Cubic Ca6Si2NF from first principles

This crystal was modelled from Ca6Sn2NF (Fm-3m) by replacing Sn by Si.

How was it computed?
The geometry is from HSE06 (VASP, 520 eV cutoff) under symmetry constraints. Values from r2SCAN (VASP) follow a separate relaxation.

Computing times, on virtual CPUs of a shared AMD EPYC server
Method | k-points | One run
HSE06 (VASP) | 3×3×3 | not given
r2SCAN (VASP) | 5×5×5 | not given
r2SCAN+SOC (our DFT code) | 5×5×5 | 3.1 min on 6 CPUs
HSEsol+SOC (our DFT code) | 3×3×3 | 2.3 min on 2 CPUs
One run is the wall time to compute the 10-atom cell from scratch, at fixed geometry with those k-points, plus any analysis of its bands, orbitals and charges, which differs between methods. Semilocal runs correct the energies, forces and stresses of HSE06 (VASP) for a coarse k-mesh, and a single run's time leaves them out.

A machine-learned potential finds that this structure, once disturbed, distorts and gains at least 16 meV per atom. Optical values are for the mean permittivity over polarisations, from direct transitions, broadened by 0.1 eV or more, and lack excitons, local fields and phonons. They have a k-mesh of their own (8×8×8), which can leave them a few per cent off. For HSE06 they come from its own bands, often on a coarser mesh. The onset of absorption is not the band gap. In tests on known crystals, it was typically 23% too low in PBEsol and 8% too low in r2SCAN, but 9% too high with the hybrid HSE06. The HSE06 k-mesh is coarse, which can put its gap about 0.05 eV off.

Where are the atoms?
The crystal is cubic (Fm-3m). Its primitive cell in JSON:
{"lattice_angstrom": [[0.0, 4.7794, 4.7794], [4.7794, 0.0, 4.7794], [4.7794, 4.7794, 0.0]], "species": ["N", "F", "Ca", "Ca", "Ca", "Ca", "Ca", "Ca", "Si", "Si"], "fractional": [[0.0, 0.0, 0.0], [0.5, 0.5, 0.5], [0.7578, 0.2422, 0.2422], [0.2422, 0.7578, 0.7578], [0.2422, 0.7578, 0.2422], [0.7578, 0.2422, 0.7578], [0.2422, 0.2422, 0.7578], [0.7578, 0.7578, 0.2422], [0.25, 0.25, 0.25], [0.75, 0.75, 0.75]]}

What does the calculation predict?
Property | Method and value
Band gap (eV) | HSE06 gives 0.70, r2SCAN gives 0.39
Formation energy (eV/atom) | HSE06 gives −1.120, r2SCAN gives −1.244
Volume per atom (Å³) | HSE06 gives 21.83, r2SCAN gives 21.72
Onset of strong absorption (10 per μm), in eV | HSE06 gives 1.48, r2SCAN gives 1.19

In HSE06 the gap is direct; the valence edge is mainly Si p; the conduction edge is mainly Ca d. LDA in our DFT code disagrees on the band gap, giving 0.00 eV. All-electron LDA in the program Elk disagrees on the band gap, giving 0.07 eV.

What is known of its stability?
At 0 K, LDA in our DFT code finds it unstable, with imaginary vibration at the zone centre (down to 53i cm⁻¹).